Relaxed structures: CaSc4NiO8

One point defect at a time was put into CaSc4NiO8: Ca vacancy; Ni vacancy. The perfect cell has 56 atoms. Its lattice was held, and the atoms relaxed.

CaSc4NiO8 (R3m), spin-polarized, relaxed in r2SCAN:
{"group": "R3m", "cell": {"a": 6.334, "c": 15.108}, "sites": [["Ca", "3a", 0, 0, 0.9992], ["Ni", "3a", 0, 0, 0.3755], ["O", "3a", 0, 0, 0.1424], ["O", "3a", 0, 0, 0.6197], ["O", "9b", 0.015, 0.5075, 0.1312], ["O", "9b", 0.1884, 0.3768, 0.9548], ["Sc", "3a", 0, 0, 0.7538], ["Sc", "9b", 0.0067, 0.5033, 0.8781]]}

CaSc4NiO8 (R3m), spin-polarized, relaxed in PBEsol:
{"group": "R3m", "cell": {"a": 6.313, "c": 14.958}, "sites": [["Ca", "3a", 0, 0, 0.9984], ["Ni", "3a", 0, 0, 0.376], ["O", "3a", 0, 0, 0.142], ["O", "3a", 0, 0, 0.6192], ["O", "9b", 0.0141, 0.507, 0.1314], ["O", "9b", 0.1887, 0.3775, 0.9554], ["Sc", "3a", 0, 0, 0.7535], ["Sc", "9b", 0.0065, 0.5033, 0.8778]]}

A neutral Ca vacancy in CaSc4NiO8 (R3m), 56-atom cell, spin-polarized, relaxed in r2SCAN:
55
Lattice="6.3343 3.6571 -5.036 0 7.3142 5.036 6.3343 -3.6571 5.036" pbc="T T T"
O 6.336 3.649 -2.942
Sc 4.812 2.775 -1.968
Sc 7.861 2.775 -1.968
Sc 6.336 5.408 -1.97
O 6.336 2.038 -0.76
O 3.173 1.835 -0.729
O 9.499 1.835 -0.729
O 4.96 4.447 -0.747
O 7.712 4.447 -0.747
O 6.336 7.292 -0.731
Ca 6.336 0.002 0.002
Ca 3.195 5.46 0.004
Ca 9.477 5.46 0.004
Ni 6.336 3.643 0.541
Sc 3.125 1.814 1.28
Sc 9.547 1.814 1.28
Sc 6.336 7.379 1.273
O 1.505 2.845 1.936
O 11.168 2.845 1.936
O 4.61 8.246 1.931
O 8.062 8.246 1.931
O 3.227 -0.074 1.993
O 9.445 -0.074 1.993
O 4.815 2.776 1.957
O 7.858 2.776 1.957
O 6.336 5.454 1.984
O 6.336 -0.017 2.172
O 3.155 5.495 2.168
O 9.517 5.495 2.168
Sc 6.336 1.808 3.14
Sc 4.778 -0.899 3.236
Sc 7.894 -0.899 3.236
Sc 1.613 4.589 3.243
Sc 4.72 4.588 3.154
Sc 7.952 4.588 3.154
Sc 11.059 4.589 3.243
Sc 3.126 7.274 3.251
Sc 9.546 7.274 3.251
O 6.336 3.66 4.315
O 3.191 3.866 4.338
O 9.481 3.866 4.338
O 4.985 0.81 4.386
O 7.687 0.81 4.386
O 1.863 6.222 4.448
O 10.809 6.222 4.448
O 4.526 6.255 4.398
O 8.146 6.255 4.398
O 6.336 -1.412 4.532
Ni 6.336 0.052 5.661
Ni 3.184 5.456 5.66
Ni 9.488 5.456 5.66
Sc 6.336 3.637 6.337
O 6.336 1.657 6.912
O 4.675 4.621 6.992
O 7.997 4.621 6.992

A neutral Ca vacancy in CaSc4NiO8 (R3m), 56-atom cell, spin-polarized, relaxed in PBEsol:
55
Lattice="6.3127 3.6446 -4.9859 0 7.2893 4.9859 6.3127 -3.6446 4.9859" pbc="T T T"
O 6.315 3.637 -2.926
Sc 4.792 2.768 -1.961
Sc 7.837 2.768 -1.961
Sc 6.315 5.39 -1.96
O 6.315 2.032 -0.751
O 3.164 1.83 -0.726
O 9.465 1.83 -0.726
O 4.951 4.426 -0.731
O 7.678 4.426 -0.731
O 6.315 7.264 -0.726
Ca 3.187 5.437 -0.005
Ca 9.442 5.437 -0.005
Ni 6.315 3.623 0.539
Sc 3.119 1.812 1.267
Sc 9.51 1.812 1.267
Sc 6.315 7.359 1.259
O 1.506 2.835 1.921
O 4.798 2.771 1.931
O 7.831 2.771 1.931
O 11.123 2.835 1.921
O 4.588 8.216 1.905
O 8.041 8.216 1.905
O 3.217 -0.061 1.981
O 9.412 -0.061 1.981
O 6.315 5.452 1.975
O 6.315 -0.015 2.138
O 3.143 5.478 2.143
O 9.486 5.478 2.143
Sc 6.315 1.804 3.097
Sc 4.707 4.572 3.115
Sc 7.922 4.572 3.115
Sc 4.769 -0.899 3.204
Sc 7.86 -0.899 3.204
Sc 1.608 4.578 3.215
Sc 11.022 4.578 3.215
Sc 3.108 7.247 3.226
Sc 9.521 7.247 3.226
O 4.969 0.813 4.343
O 7.66 0.813 4.343
O 6.315 3.649 4.265
O 3.185 3.848 4.299
O 9.444 3.848 4.299
O 1.863 6.194 4.423
O 4.505 6.225 4.37
O 8.124 6.225 4.37
O 10.766 6.194 4.423
O 6.315 -1.406 4.485
Ca 6.315 7.287 4.973
Ni 6.315 0.061 5.613
Ni 3.18 5.426 5.613
Ni 9.449 5.426 5.613
Sc 6.315 3.625 6.27
O 6.315 1.657 6.848
O 4.657 4.604 6.916
O 7.972 4.604 6.916

A neutral Ni vacancy in CaSc4NiO8 (R3m), 56-atom cell, spin-polarized, relaxed in r2SCAN:
55
Lattice="6.3343 3.6571 -5.036 0 7.3142 5.036 6.3343 -3.6571 5.036" pbc="T T T"
O 6.329 3.681 -2.906
Sc 4.769 2.745 -1.89
Sc 7.889 2.745 -1.89
Sc 6.329 5.393 -1.704
O 6.329 1.454 -1.488
O 4.792 4.432 -0.859
O 7.866 4.432 -0.859
O 3.16 1.819 -0.703
O 9.499 1.819 -0.703
O 6.329 7.333 -0.595
Sc 3.092 1.802 1.347
Sc 9.566 1.802 1.347
Sc 6.329 7.574 1.54
O 3.171 -0.221 1.841
O 9.487 -0.221 1.841
O 4.406 8.342 1.776
O 8.252 8.342 1.776
O 1.478 2.807 2.019
O 11.18 2.807 2.019
O 6.329 0.044 2.137
O 3.146 5.483 2.155
O 9.512 5.483 2.155
O 4.602 2.696 2.258
O 8.056 2.696 2.258
O 6.329 5.792 2.401
Sc 4.72 4.6 3.15
Sc 7.938 4.6 3.15
Sc 4.787 -0.869 3.217
Sc 7.871 -0.869 3.217
Sc 6.329 1.818 3.2
Sc 1.573 4.568 3.216
Sc 11.085 4.568 3.216
Sc 3.08 7.297 3.171
Sc 9.578 7.297 3.171
O 6.329 3.697 4.326
O 1.742 6.296 4.336
O 10.916 6.296 4.336
O 6.329 -1.56 4.353
O 4.967 0.782 4.397
O 7.691 0.782 4.397
O 3.185 4.032 4.476
O 9.473 4.032 4.476
O 4.393 6.26 4.47
O 8.265 6.26 4.47
Ca 6.329 -3.601 5.017
Ca 3.186 1.882 5.002
Ca 9.472 1.882 5.002
Ca 6.329 7.139 4.991
Ni 3.151 5.52 5.638
Ni 9.507 5.52 5.638
Ni 6.329 -0.011 5.716
Sc 6.329 3.623 6.355
O 6.329 1.729 7.067
O 4.751 4.607 7.074
O 7.907 4.607 7.074

A neutral Ni vacancy in CaSc4NiO8 (R3m), 56-atom cell, spin-polarized, relaxed in PBEsol:
55
Lattice="6.3127 3.6446 -4.9859 0 7.2893 4.9859 6.3127 -3.6446 4.9859" pbc="T T T"
O 6.308 3.672 -2.877
Sc 4.754 2.735 -1.87
Sc 7.861 2.735 -1.87
Sc 6.308 5.376 -1.682
O 6.308 1.447 -1.472
O 4.774 4.418 -0.841
O 7.841 4.418 -0.841
O 3.151 1.814 -0.696
O 9.464 1.814 -0.696
O 6.308 7.311 -0.593
Sc 3.075 1.789 1.336
Sc 9.54 1.789 1.336
Sc 6.308 7.552 1.523
O 3.158 -0.22 1.825
O 9.457 -0.22 1.825
O 4.398 8.317 1.76
O 8.217 8.317 1.76
O 1.468 2.792 1.998
O 11.147 2.792 1.998
O 6.308 0.044 2.116
O 3.135 5.464 2.118
O 9.48 5.464 2.118
O 4.576 2.675 2.255
O 8.039 2.675 2.255
O 6.308 5.775 2.378
Sc 4.703 4.586 3.111
Sc 7.912 4.586 3.111
Sc 3.077 7.273 3.131
Sc 9.538 7.273 3.131
Sc 4.77 -0.868 3.188
Sc 7.846 -0.868 3.188
Sc 6.308 1.81 3.174
Sc 1.567 4.55 3.173
Sc 11.048 4.55 3.173
O 6.308 -1.553 4.323
O 6.308 3.687 4.277
O 1.737 6.276 4.291
O 10.878 6.276 4.292
O 4.959 0.774 4.371
O 7.656 0.774 4.371
O 3.174 4.025 4.43
O 9.441 4.025 4.43
O 4.381 6.24 4.418
O 8.234 6.24 4.418
Ca 3.184 1.885 4.93
Ca 9.431 1.885 4.93
Ca 6.308 7.104 4.934
Ca 6.308 -3.591 4.959
Ni 3.138 5.507 5.584
Ni 9.477 5.507 5.584
Ni 6.308 -0.015 5.673
Sc 6.308 3.612 6.29
O 6.308 1.73 6.996
O 4.742 4.591 7.014
O 7.873 4.591 7.014
